Relaxed structures: Y4AsSe3

In Y4AsSe3, one Se atom in 12 was replaced by P, Cl or Te. All runs used one cell of 32 atoms, in which the atoms and the lattice relaxed.

Y4AsSe3 (Pm-3m), relaxed in HISS:
{"group": "Pm-3m", "cell": {"a": 5.75}, "sites": [["As", "1b", 0.5, 0.5, 0.5], ["Se", "3d", 0, 0, 0.5], ["Y", "1a", 0, 0, 0], ["Y", "3c", 0, 0.5, 0.5]]}

P substituting for Se in Y4AsSe3 (Pm-3m), 1 in 12, relaxed in r2SCAN:
{"group": "I4/mmm", "cell": {"a": 11.539, "c": 11.539}, "sites": [["As", "8h", 0.2492, 0.2492, 0.5], ["P", "2a", 0, 0, 0], ["Se", "2b", 0, 0, 0.5], ["Se", "4c", 0, 0.5, 0], ["Se", "16n", 0, 0.2502, 0.2503], ["Y", "4d", 0, 0.5, 0.25], ["Y", "4e", 0, 0, 0.2386], ["Y", "8f", 0.25, 0.25, 0.25], ["Y", "8i", 0, 0.2405, 0], ["Y", "8j", 0, 0.2514, 0.5]]}

P substituting for Se in Y4AsSe3 (Pm-3m), 1 in 12, relaxed in PBEsol:
{"group": "I4/mmm", "cell": {"a": 11.398, "c": 11.397}, "sites": [["As", "8h", 0.2494, 0.2494, 0.5], ["P", "2a", 0, 0, 0], ["Se", "2b", 0, 0, 0.5], ["Se", "4c", 0, 0.5, 0], ["Se", "16n", 0, 0.2501, 0.2502], ["Y", "4d", 0, 0.5, 0.25], ["Y", "4e", 0, 0, 0.2401], ["Y", "8f", 0.25, 0.25, 0.25], ["Y", "8i", 0, 0.2416, 0], ["Y", "8j", 0, 0.2511, 0.5]]}

P substituting for Se in Y4AsSe3 (Pm-3m), 1 in 12, relaxed in HSE06:
{"group": "I4/mmm", "cell": {"a": 11.499, "c": 11.501}, "sites": [["As", "8h", 0.2492, 0.2492, 0.5], ["P", "2a", 0, 0, 0], ["Se", "2b", 0, 0, 0.5], ["Se", "4c", 0, 0.5, 0], ["Se", "16n", 0, 0.2502, 0.2503], ["Y", "4d", 0, 0.5, 0.25], ["Y", "4e", 0, 0, 0.2387], ["Y", "8f", 0.25, 0.25, 0.25], ["Y", "8i", 0, 0.2406, 0], ["Y", "8j", 0, 0.2515, 0.5]]}

Cl substituting for Se in Y4AsSe3 (Pm-3m), 1 in 12, relaxed in r2SCAN:
{"group": "I4/mmm", "cell": {"a": 11.534, "c": 11.552}, "sites": [["As", "8h", 0.2485, 0.2485, 0], ["Cl", "2a", 0, 0, 0], ["Se", "2b", 0, 0, 0.5], ["Se", "4c", 0, 0.5, 0], ["Se", "16n", 0, 0.2489, 0.249], ["Y", "4d", 0, 0.5, 0.25], ["Y", "4e", 0, 0, 0.2618], ["Y", "8f", 0.25, 0.25, 0.25], ["Y", "8i", 0, 0.2592, 0], ["Y", "8j", 0, 0.248, 0.5]]}

Cl substituting for Se in Y4AsSe3 (Pm-3m), 1 in 12, relaxed in PBEsol:
{"group": "I4/mmm", "cell": {"a": 11.388, "c": 11.401}, "sites": [["As", "8h", 0.2489, 0.2489, 0], ["Cl", "2a", 0, 0, 0], ["Se", "2b", 0, 0, 0.5], ["Se", "4c", 0, 0.5, 0], ["Se", "16n", 0, 0.2493, 0.2494], ["Y", "4d", 0, 0.5, 0.25], ["Y", "4e", 0, 0, 0.258], ["Y", "8f", 0.25, 0.25, 0.25], ["Y", "8i", 0, 0.2565, 0], ["Y", "8j", 0, 0.2488, 0.5]]}

Cl substituting for Se in Y4AsSe3 (Pm-3m), 1 in 12, relaxed in HSE06:
{"group": "I4/mmm", "cell": {"a": 11.498, "c": 11.518}, "sites": [["As", "8h", 0.2484, 0.2484, 0], ["Cl", "2a", 0, 0, 0], ["Se", "2b", 0, 0, 0.5], ["Se", "4c", 0, 0.5, 0], ["Se", "16n", 0, 0.2488, 0.2489], ["Y", "4d", 0, 0.5, 0.25], ["Y", "4e", 0, 0, 0.2635], ["Y", "8f", 0.25, 0.25, 0.25], ["Y", "8i", 0, 0.2604, 0], ["Y", "8j", 0, 0.2473, 0.5]]}

Te substituting for Se in Y4AsSe3 (Pm-3m), 1 in 12, relaxed in r2SCAN:
{"group": "I4/mmm", "cell": {"a": 11.601, "c": 11.601}, "sites": [["As", "8h", 0.2498, 0.2498, 0.5], ["Se", "2b", 0, 0, 0.5], ["Se", "4c", 0, 0.5, 0], ["Se", "16n", 0, 0.2502, 0.2502], ["Te", "2a", 0, 0, 0], ["Y", "4d", 0, 0.5, 0.25], ["Y", "4e", 0, 0, 0.2603], ["Y", "8f", 0.25, 0.25, 0.25], ["Y", "8i", 0, 0.2592, 0], ["Y", "8j", 0, 0.2486, 0.5]]}

Te substituting for Se in Y4AsSe3 (Pm-3m), 1 in 12, relaxed in PBEsol:
{"group": "I4/mmm", "cell": {"a": 11.458, "c": 11.458}, "sites": [["As", "8h", 0.2498, 0.2498, 0.5], ["Se", "2b", 0, 0, 0.5], ["Se", "4c", 0, 0.5, 0], ["Se", "16n", 0, 0.2501, 0.2501], ["Te", "2a", 0, 0, 0], ["Y", "4d", 0, 0.5, 0.25], ["Y", "4e", 0, 0, 0.2599], ["Y", "8f", 0.25, 0.25, 0.25], ["Y", "8i", 0, 0.2591, 0], ["Y", "8j", 0, 0.2489, 0.5]]}

Te substituting for Se in Y4AsSe3 (Pm-3m), 1 in 12, relaxed in HISS:
{"group": "I4/mmm", "cell": {"a": 11.553, "c": 11.555}, "sites": [["As", "8h", 0.2499, 0.2499, 0.5], ["Se", "2b", 0, 0, 0.5], ["Se", "4c", 0, 0.5, 0], ["Se", "16n", 0, 0.2502, 0.2501], ["Te", "2a", 0, 0, 0], ["Y", "4d", 0, 0.5, 0.25], ["Y", "4e", 0, 0, 0.2607], ["Y", "8f", 0.25, 0.25, 0.25], ["Y", "8i", 0, 0.2594, 0], ["Y", "8j", 0, 0.2481, 0.5]]}

Te substituting for Se in Y4AsSe3 (Pm-3m), 1 in 12, relaxed in HSE06:
{"group": "I4/mmm", "cell": {"a": 11.56, "c": 11.563}, "sites": [["As", "8h", 0.2499, 0.2499, 0.5], ["Se", "2b", 0, 0, 0.5], ["Se", "4c", 0, 0.5, 0], ["Se", "16n", 0, 0.2501, 0.2501], ["Te", "2a", 0, 0, 0], ["Y", "4d", 0, 0.5, 0.25], ["Y", "4e", 0, 0, 0.2609], ["Y", "8f", 0.25, 0.25, 0.25], ["Y", "8i", 0, 0.2596, 0], ["Y", "8j", 0, 0.2481, 0.5]]}
